Magnetic moments of Sm2Co6NiSi4 (R-3m)

The starting structure is that of Gd2AuAl6Si4 (R-3m), with Gd replaced by Sm, Al replaced by Co, and Au replaced by Ni.

VASP relaxed the atoms and the lattice in PBE, with PBE PAW potentials (Si, Co, Ni_pv, Sm_3), a 520 eV cutoff, Gaussian smearing of 0.1 eV and 8×8×8 k-points along the computed cell's own vectors. The spins are collinear and spin–orbit coupling is left out, so no moment has an orbital part. An atom's moment is the part within a sphere round it, so the atoms' moments needn't add up to the cell's. In a test, such moments on V to Ni lay typically 0.2 to 0.4 μB from measured ordered moments. In a test, a search of spin orders like the one below ended with antiparallel spins for three in four known antiferromagnets, and with parallel ones for seven in eight ferromagnets.

Computing times, on virtual CPUs of a shared server
Method | k-points | Work | Runs | Total CPU time
PBE (VASP) | 8×8×8 | 1 cell of 13 atoms, relaxed | 6 | 16 h
A total includes any relaxation, mostly from another method's geometry, and further runs for band edges, spin states, other properties or references, whose cells and meshes can differ.

The 4f electrons of Sm are frozen in the core, as in Sm³⁺, so no computed moment includes theirs. By Hund's rules the free ion has 0.71 μB, from spin and orbit together, and a crystal's field can lower that. The PBE formation energy is against the pure elements, each relaxed by the same method, and has no fitted corrections. In a test on known compounds, such values lay typically 0.05 eV per atom from measured enthalpies, and over 0.18 in one case of ten. It doesn't show whether the crystal is stable against other compounds.

The crystal is trigonal (R-3m). Its 13-atom cell in JSON:
{"lattice_angstrom": [[-3.8337, 0.0, 0.0], [1.9169, -3.3201, 0.0], [1.9169, 1.1067, 16.4797]], "species": ["Si", "Si", "Si", "Si", "Co", "Co", "Co", "Co", "Co", "Co", "Ni", "Sm", "Sm"], "fractional": [[0.4501, 0.7251, 0.1752], [0.5499, 0.2749, 0.8248], [0.279, 0.1395, 0.4185], [0.721, 0.8605, 0.5815], [0.3696, 0.1848, 0.5544], [0.0954, 0.0477, 0.1431], [0.6304, 0.8152, 0.4456], [0.9046, 0.9523, 0.8569], [0.3589, 0.6794, 0.0383], [0.6411, 0.3206, 0.9617], [0.0, 0.0, 0.0], [0.1359, 0.568, 0.7039], [0.8641, 0.432, 0.2961]]}

Spin moments in μB, without the 4f electrons of Sm, in the same order of atoms:
PBE: −0.04 −0.04 0.00 0.00 −0.02 0.41 −0.02 0.41 1.48 1.48 0.85 −0.01 −0.01

Property | Method and value
Net spin moment of the 13-atom cell, without the 4f electrons of Sm | PBE gives 4.34 μB
Formation energy | PBE gives −0.183 eV/atom
Volume | PBE gives 16.14 Å³ per atom

In PBE the state given has parallel spins, and no gap or one of under 0.1 eV. Its spins started with sizes of 2.5 μB on Co and 1.5 μB on Ni. The crystal was first relaxed from a start with parallel spins, and two other patterns of signs were then tried at that geometry. The first state is the one given. The nearest other had antiparallel spins that cancel, and lay within 1 meV per atom of Co or Ni of it, above or below. So small a difference leaves the true order open. The relaxation kept the symmetry of the atoms and their starting spins. Any distortions of under 0.02 Å were then averaged out.